Relaxed structures: TiWSi4

In TiWSi4, one Ti atom in 6 was replaced by Zr, Hf or Ta. All runs used one cell of 36 atoms, in which the atoms and the lattice relaxed.

Zr substituting for Ti in TiWSi4 (F222), 1 in 6, relaxed in PBEsol (Quantum ESPRESSO):
{"group": "C222", "cell": {"a": 8.553, "b": 14.023, "c": 8.233}, "sites": [["Si", "4i", 0, 0, 0.3473], ["Si", "4j", 0, 0.5, 0.1496], ["Si", "4k", 0.25, 0.25, 0.5901], ["Si", "4k", 0.25, 0.25, 0.9088], ["Si", "8l", 0.0001, 0.33, 0.6538], ["Si", "8l", 0.0004, 0.1662, 0.8487], ["Si", "8l", 0.2453, 0.0857, 0.4056], ["Si", "8l", 0.25, 0.0834, 0.0887], ["Ti", "2a", 0, 0, 0], ["Ti", "4g", 0, 0.3329, 0], ["Ti", "4h", 0, 0.1666, 0.5], ["W", "4k", 0.25, 0.25, 0.2472], ["W", "8l", 0.2498, 0.4167, 0.7503], ["Zr", "2c", 0, 0.5, 0.5]]}

Hf substituting for Ti in TiWSi4 (F222), 1 in 6, relaxed in PBEsol (Quantum ESPRESSO):
{"group": "C222", "cell": {"a": 8.552, "b": 14.004, "c": 8.225}, "sites": [["Hf", "2c", 0, 0.5, 0.5], ["Si", "4i", 0, 0, 0.3473], ["Si", "4j", 0, 0.5, 0.1497], ["Si", "4k", 0.25, 0.25, 0.5902], ["Si", "4k", 0.25, 0.25, 0.909], ["Si", "8l", 0, 0.3304, 0.3465], ["Si", "8l", 0.0004, 0.1662, 0.8486], ["Si", "8l", 0.2458, 0.0856, 0.406], ["Si", "8l", 0.2499, 0.0834, 0.0888], ["Ti", "2a", 0, 0, 0], ["Ti", "4g", 0, 0.333, 0], ["Ti", "4h", 0, 0.1667, 0.5], ["W", "4k", 0.25, 0.25, 0.2473], ["W", "8l", 0.2495, 0.4168, 0.7499]]}

Ta substituting for Ti in TiWSi4 (F222), 1 in 6, relaxed in PBEsol (Quantum ESPRESSO):
{"group": "C222", "cell": {"a": 8.542, "b": 13.94, "c": 8.213}, "sites": [["Si", "4i", 0, 0, 0.348], ["Si", "4j", 0, 0.5, 0.1523], ["Si", "4k", 0.25, 0.25, 0.5898], ["Si", "4k", 0.25, 0.25, 0.9098], ["Si", "8l", 0, 0.1666, 0.8486], ["Si", "8l", 0.0005, 0.3317, 0.6541], ["Si", "8l", 0.2474, 0.0844, 0.4062], ["Si", "8l", 0.2498, 0.4167, 0.0891], ["Ta", "2c", 0, 0.5, 0.5], ["Ti", "2a", 0, 0, 0], ["Ti", "4g", 0, 0.3335, 0], ["Ti", "4h", 0, 0.1665, 0.5], ["W", "4k", 0.25, 0.25, 0.2498], ["W", "8l", 0.2497, 0.0834, 0.7511]]}
